RbNa2P (Pmmn)

This crystal was derived from CsNa2P (Pmmn) by replacing Cs by Rb.

The geometry is from HSE06 (our DFT code, 420 eV cutoff) under symmetry constraints. Single-point runs followed with r2SCAN+D3(BJ) (GPAW). Values from r2SCAN (our DFT code) and the machine-learned potential PET-OMAD-S follow a separate relaxation.

Computing times, on virtual CPUs of a shared AMD EPYC server
Method | k-points | One run
HSE06 (our DFT code) | 5×4×3 | 63 s on 2 CPUs
HSE06 (VASP) | 3×3×2 | not given
r2SCAN (our DFT code) | 5×4×3 | 38 s on 1 CPU
r2SCAN+D3(BJ) (GPAW) | 5×4×3 | not given
TASK (VASP) | 5×4×3 | not given
r2SCAN0 (our DFT code) | 3×3×2 | 69 s on 1 CPU
PET-OMAD-S | n/a | under 1 s on 1 CPU
One run is the wall time to compute the 8-atom cell from scratch, at fixed geometry with those k-points, plus any analysis of its bands, orbitals and charges, which differs between methods. Semilocal runs correct the energies, forces and stresses of HSE06 (VASP) and r2SCAN0 (our DFT code) for a coarse k-mesh, and a single run's time leaves them out.

The formation energy's elemental references include orthorhombic P.

The crystal is orthorhombic (Pmmn). Its primitive cell in extended XYZ format, in Å:
8
Lattice="4.9562 0 0 0 6.682 0 0 0 7.2486" pbc="T T T"
Na 0 5.212 4.411
Na 2.478 4.811 2.837
Na 0 1.47 4.411
Na 2.478 1.871 2.837
P 0 3.341 2.17
P 2.478 0 5.079
Rb 0 0 0.476
Rb 2.478 3.341 6.772

Property | Method and value
Band gap (eV) | HSE06 gives 0.78, r2SCAN gives 0.61, r2SCAN+D3(BJ) gives 0.59
Formation energy (eV/atom) | HSE06 gives −0.318, r2SCAN gives −0.405, PET-OMAD-S gives −0.269
Volume per atom (Å³) | HSE06 gives 30.01, r2SCAN gives 29.94, PET-OMAD-S gives 29.39
Bulk modulus (GPa) | PET-OMAD-S gives 16
Harmonic-mean electron mass (m_e) | r2SCAN gives 0.148
Shear modulus (GPa) | PET-OMAD-S gives 9
Debye temperature from elasticity (K) | PET-OMAD-S gives 213

In HSE06 the gap is nearly direct; the valence edge is mainly P p; the conduction edge is mainly P s, Na s and Rb s. TASK in the program VASP disagrees on the band gap, giving 1.99 eV. r2SCAN0 typically makes a semiconductor's gap 0.7 eV too wide. The hybrid r2SCAN0 in our DFT code disagrees on the band gap, giving 1.69 eV.

At 0 K, HSE06 finds no imaginary vibration at the zone centre.